Computed properties of Co2Cu2In3Al3 (Pm)

Co2Cu2In3Al3 was built from Co2Au2In3Al3 (Pm; itself made from Al3Ni2 by substitution) by replacing Au by Cu.

PBE: plane-wave DFT (GPAW), gave the structure
PET-OMat-S: machine-learned potential, relaxed for itself

Computing times, on virtual CPUs of a shared server
Method | k-points | One run
PBE (GPAW) | 6×8×4 | 1.9 min on 8 CPUs
LAK (VASP) | 6×8×4 | not given
PET-OMat-S | n/a | under 1 s on 1 CPU
One run is the wall time to compute the 10-atom cell from scratch, at fixed geometry with those k-points, plus any analysis of its bands, orbitals and charges, which differs between methods.

The density of states is a broadened average over interpolated bands, and can be 20% or more from the value at the Fermi level itself. The properties listed below are for a state with no moment on Co.

Formation energy (eV/atom): PBE gives −0.151, PET-OMat-S gives −0.142
Volume per atom (Å³): PBE gives 16.51, PET-OMat-S gives 16.48
Bulk modulus (GPa): PET-OMat-S gives 98
Density of states within 0.4 eV of E_F (states/eV per atom): PBE gives 0.38

It has no band gap in PBE, and the states at the Fermi level are mainly Co d.

At 0 K, PET-OMat-S finds no imaginary vibration in a supercell of 40 atoms.

The crystal is monoclinic (Pm). Its primitive cell in extended XYZ format, in Å:
10
Lattice="0 5.1731 0.0137 4.2268 0 0 0 0.0803 -7.552" pbc="T T T"
Al 2.113 4.89 -7.522
Al 2.113 1.948 -5.251
Al 0 3.524 -6.233
Co 2.113 4.501 -5.185
Co 0 4.549 -1.125
In 0 5.208 -3.766
In 0 1.957 -1.086
In 2.113 3.316 -2.681
Cu 0 0.863 -6.276
Cu 2.113 0.725 -2.329